Relaxed structures: Ba2ZrTiO6

Biaxial strain was applied to Ba2ZrTiO6 in the (001) plane. Positive strain is tensile. The atoms and the rest of the lattice relaxed, so that the only stress is the imposed one.

Ba2ZrTiO6 (P4mm), -1.2% biaxial strain in the (001) plane, relaxed in PBE (VASP):
{"group": "P4mm", "cell": {"a": 4.102, "c": 8.386}, "sites": [["Ba", "1b", 0.5, 0.5, 0.3045], ["Ba", "1b", 0.5, 0.5, 0.782], ["O", "1a", 0, 0, 0.2919], ["O", "1a", 0, 0, 0.7682], ["O", "2c", 0, 0.5, 0.0261], ["O", "2c", 0, 0.5, 0.5344], ["Ti", "1a", 0, 0, 0.5457], ["Zr", "1a", 0, 0, 0.0469]]}

Ba2ZrTiO6 (P4mm), -2.4% biaxial strain in the (001) plane, relaxed in PBE (VASP):
{"group": "P4mm", "cell": {"a": 4.052, "c": 8.581}, "sites": [["Ba", "1b", 0.5, 0.5, 0.3102], ["Ba", "1b", 0.5, 0.5, 0.7858], ["O", "1a", 0, 0, 0.2887], ["O", "1a", 0, 0, 0.7643], ["O", "2c", 0, 0.5, 0.0206], ["O", "2c", 0, 0.5, 0.5336], ["Ti", "1a", 0, 0, 0.5504], ["Zr", "1a", 0, 0, 0.0523]]}

Ba2ZrTiO6 (P4mm), -3.6% biaxial strain in the (001) plane, relaxed in PBE (VASP):
{"group": "P4mm", "cell": {"a": 4.002, "c": 8.949}, "sites": [["Ba", "1b", 0.5, 0.5, 0.3205], ["Ba", "1b", 0.5, 0.5, 0.7924], ["O", "1a", 0, 0, 0.2816], ["O", "1a", 0, 0, 0.758], ["O", "2c", 0, 0.5, 0.0133], ["O", "2c", 0, 0.5, 0.5328], ["Ti", "1a", 0, 0, 0.5572], ["Zr", "1a", 0, 0, 0.0581]]}

Ba2ZrTiO6 (P4mm), -3.6% biaxial strain in the (001) plane, other dimensions held, relaxed in PBE (VASP):
{"group": "P4mm", "cell": {"a": 4.002, "c": 8.244}, "sites": [["Ba", "1b", 0.5, 0.5, 0.3018], ["Ba", "1b", 0.5, 0.5, 0.7814], ["O", "1a", 0, 0, 0.2947], ["O", "1a", 0, 0, 0.7717], ["O", "2c", 0, 0.5, 0.0254], ["O", "2c", 0, 0.5, 0.5345], ["Ti", "1a", 0, 0, 0.5446], ["Zr", "1a", 0, 0, 0.046]]}
